Relaxed structures: Pt3Ag

In Pt3Ag, one Pt atom in 24 was replaced by Sc, Zr or Re. All runs used one cell of 32 atoms, in which the atoms and the lattice relaxed.

Pt3Ag (Pm-3m), relaxed in r2SCAN+D3(BJ)-ATM:
{"group": "Pm-3m", "cell": {"a": 3.961}, "sites": [["Ag", "1a", 0, 0, 0], ["Pt", "3c", 0, 0.5, 0.5]]}

Sc substituting for Pt in Pt3Ag (Pm-3m), 1 in 24, relaxed in r2SCAN:
{"group": "P4/mmm", "cell": {"a": 7.945, "c": 7.972}, "sites": [["Ag", "4j", 0.2528, 0.2528, 0], ["Ag", "4k", 0.2491, 0.2491, 0.5], ["Pt", "1b", 0, 0, 0.5], ["Pt", "1c", 0.5, 0.5, 0], ["Pt", "1d", 0.5, 0.5, 0.5], ["Pt", "2e", 0, 0.5, 0.5], ["Pt", "2f", 0, 0.5, 0], ["Pt", "8s", 0, 0.2472, 0.2473], ["Pt", "8t", 0.2482, 0.5, 0.2515], ["Sc", "1a", 0, 0, 0]]}

Sc substituting for Pt in Pt3Ag (Pm-3m), 1 in 24, relaxed in PBEsol:
{"group": "P4/mmm", "cell": {"a": 7.886, "c": 7.913}, "sites": [["Ag", "4j", 0.2519, 0.2519, 0], ["Ag", "4k", 0.2494, 0.2494, 0.5], ["Pt", "1b", 0, 0, 0.5], ["Pt", "1c", 0.5, 0.5, 0], ["Pt", "1d", 0.5, 0.5, 0.5], ["Pt", "2e", 0, 0.5, 0.5], ["Pt", "2f", 0, 0.5, 0], ["Pt", "8s", 0, 0.2481, 0.2483], ["Pt", "8t", 0.2489, 0.5, 0.251], ["Sc", "1a", 0, 0, 0]]}

Sc substituting for Pt in Pt3Ag (Pm-3m), 1 in 24, relaxed in HSE06:
{"group": "P4/mmm", "cell": {"a": 7.928, "c": 7.972}, "sites": [["Ag", "4j", 0.2534, 0.2534, 0], ["Ag", "4k", 0.2491, 0.2491, 0.5], ["Pt", "1b", 0, 0, 0.5], ["Pt", "1c", 0.5, 0.5, 0], ["Pt", "1d", 0.5, 0.5, 0.5], ["Pt", "2e", 0, 0.5, 0.5], ["Pt", "2f", 0, 0.5, 0], ["Pt", "8s", 0, 0.246, 0.2471], ["Pt", "8t", 0.2466, 0.5, 0.2518], ["Sc", "1a", 0, 0, 0]]}

Zr substituting for Pt in Pt3Ag (Pm-3m), 1 in 24, relaxed in r2SCAN:
{"group": "P4/mmm", "cell": {"a": 7.969, "c": 7.956}, "sites": [["Ag", "4j", 0.2551, 0.2551, 0], ["Ag", "4k", 0.2483, 0.2483, 0.5], ["Pt", "1b", 0, 0, 0.5], ["Pt", "1c", 0.5, 0.5, 0], ["Pt", "1d", 0.5, 0.5, 0.5], ["Pt", "2e", 0, 0.5, 0.5], ["Pt", "2f", 0, 0.5, 0], ["Pt", "8s", 0, 0.248, 0.2457], ["Pt", "8t", 0.2483, 0.5, 0.2528], ["Zr", "1a", 0, 0, 0]]}

Zr substituting for Pt in Pt3Ag (Pm-3m), 1 in 24, relaxed in PBEsol:
{"group": "P4/mmm", "cell": {"a": 7.909, "c": 7.899}, "sites": [["Ag", "4j", 0.254, 0.254, 0], ["Ag", "4k", 0.2487, 0.2487, 0.5], ["Pt", "1b", 0, 0, 0.5], ["Pt", "1c", 0.5, 0.5, 0], ["Pt", "1d", 0.5, 0.5, 0.5], ["Pt", "2e", 0, 0.5, 0.5], ["Pt", "2f", 0, 0.5, 0], ["Pt", "8s", 0, 0.2487, 0.2468], ["Pt", "8t", 0.2489, 0.5, 0.2521], ["Zr", "1a", 0, 0, 0]]}

Zr substituting for Pt in Pt3Ag (Pm-3m), 1 in 24, relaxed in HSE06:
{"group": "P4/mmm", "cell": {"a": 7.954, "c": 7.948}, "sites": [["Ag", "4j", 0.2555, 0.2555, 0], ["Ag", "4k", 0.2483, 0.2483, 0.5], ["Pt", "1b", 0, 0, 0.5], ["Pt", "1c", 0.5, 0.5, 0], ["Pt", "1d", 0.5, 0.5, 0.5], ["Pt", "2e", 0, 0.5, 0.5], ["Pt", "2f", 0, 0.5, 0], ["Pt", "8s", 0, 0.2468, 0.2452], ["Pt", "8t", 0.2468, 0.5, 0.2529], ["Zr", "1a", 0, 0, 0]]}

Re substituting for Pt in Pt3Ag (Pm-3m), 1 in 24, relaxed in r2SCAN:
{"group": "P4/mmm", "cell": {"a": 7.956, "c": 7.891}, "sites": [["Ag", "4j", 0.2536, 0.2536, 0], ["Ag", "4k", 0.2472, 0.2472, 0.5], ["Pt", "1b", 0, 0, 0.5], ["Pt", "1c", 0.5, 0.5, 0], ["Pt", "1d", 0.5, 0.5, 0.5], ["Pt", "2e", 0, 0.5, 0.5], ["Pt", "2f", 0, 0.5, 0], ["Pt", "8s", 0, 0.2447, 0.2406], ["Pt", "8t", 0.2479, 0.5, 0.2526], ["Re", "1a", 0, 0, 0]]}

Re substituting for Pt in Pt3Ag (Pm-3m), 1 in 24, relaxed in PBEsol:
{"group": "P4/mmm", "cell": {"a": 7.896, "c": 7.84}, "sites": [["Ag", "4j", 0.2525, 0.2525, 0], ["Ag", "4k", 0.2477, 0.2477, 0.5], ["Pt", "1b", 0, 0, 0.5], ["Pt", "1c", 0.5, 0.5, 0], ["Pt", "1d", 0.5, 0.5, 0.5], ["Pt", "2e", 0, 0.5, 0.5], ["Pt", "2f", 0, 0.5, 0], ["Pt", "8s", 0, 0.2456, 0.242], ["Pt", "8t", 0.2484, 0.5, 0.2521], ["Re", "1a", 0, 0, 0]]}

Re substituting for Pt in Pt3Ag (Pm-3m), 1 in 24, relaxed in r2SCAN+D3(BJ)-ATM:
{"group": "P4/mmm", "cell": {"a": 7.938, "c": 7.878}, "sites": [["Ag", "4j", 0.2535, 0.2535, 0], ["Ag", "4k", 0.2473, 0.2473, 0.5], ["Pt", "1b", 0, 0, 0.5], ["Pt", "1c", 0.5, 0.5, 0], ["Pt", "1d", 0.5, 0.5, 0.5], ["Pt", "2e", 0, 0.5, 0.5], ["Pt", "2f", 0, 0.5, 0], ["Pt", "8s", 0, 0.2448, 0.2409], ["Pt", "8t", 0.2479, 0.5, 0.2525], ["Re", "1a", 0, 0, 0]]}

Re substituting for Pt in Pt3Ag (Pm-3m), 1 in 24, relaxed in HSE06:
{"group": "P4/mmm", "cell": {"a": 7.937, "c": 7.888}, "sites": [["Ag", "4j", 0.2541, 0.2541, 0], ["Ag", "4k", 0.2473, 0.2473, 0.5], ["Pt", "1b", 0, 0, 0.5], ["Pt", "1c", 0.5, 0.5, 0], ["Pt", "1d", 0.5, 0.5, 0.5], ["Pt", "2e", 0, 0.5, 0.5], ["Pt", "2f", 0, 0.5, 0], ["Pt", "8s", 0, 0.2433, 0.2398], ["Pt", "8t", 0.2467, 0.5, 0.2523], ["Re", "1a", 0, 0, 0]]}
